Relaxed structures: In2PAs

The amount of Pb in In2PAs was varied, by putting it in place of one In atom in cells of 32, 16 and 8 atoms. In each cell the atoms and the lattice relaxed.

Pb substituting for In in In2PAs (P-4m2), 6.25% Pb, spin-polarized, relaxed in PBEsol (Quantum ESPRESSO):
{"group": "Fmm2", "cell": {"a": 16.97, "b": 17.021, "c": 12.024}, "sites": [["As", "8d", 0.1246, 0, 0.3742], ["As", "8d", 0.1304, 0, 0.8691], ["As", "16e", 0.1252, 0.2494, 0.8757], ["In", "4a", 0, 0, 0.5037], ["In", "8b", 0.25, 0.25, 0.0042], ["In", "8c", 0, 0.2477, 0.504], ["In", "8d", 0.2484, 0, 0.5052], ["In", "16e", 0.1254, 0.1262, 0.7439], ["In", "16e", 0.1262, 0.1259, 0.2477], ["P", "8c", 0, 0.1239, 0.6249], ["P", "8c", 0, 0.1317, 0.1311], ["P", "16e", 0.2496, 0.1253, 0.1242], ["Pb", "4a", 0, 0, 0.0049]]}

Pb substituting for In in In2PAs (P-4m2), 12.5% Pb, relaxed in PBEsol (Quantum ESPRESSO):
16
Lattice="-4.2861 -4.2493 -6.0367 4.2861 -4.2493 -6.0367 4.2861 -4.2493 6.0367" pbc="T T T"
P 0.006 -8.499 -9.041
In 2.143 -8.499 -7.59
As 2.143 -6.374 -6.026
In 4.281 -10.637 -4.478
In 0.005 -6.36 -4.478
In 4.281 -6.36 -4.478
P 4.383 -8.499 -3.078
P -0.006 -4.249 -3.005
Pb 2.143 -8.499 -1.59
In 2.143 -4.249 -1.578
In 6.429 -8.499 -1.55
As 6.429 -6.374 0.011
As 2.143 -6.311 0.053
As 2.143 -2.187 0.053
In 4.291 -6.388 1.559
P 4.189 -4.249 2.959

Pb substituting for In in In2PAs (P-4m2), 25% Pb, relaxed in PBEsol (Quantum ESPRESSO):
8
Lattice="-4.3748 -4.2581 0 4.3748 -4.2581 0 0 4.2581 6.0679" pbc="T T T"
As 2.187 -6.294 0.071
As 2.187 -2.222 0.071
In 0 -6.387 1.56
In 0 -2.129 1.56
P -0.11 -4.258 2.996
P 0.11 0 2.996
Pb -2.187 0 4.478
In 2.187 0 4.473
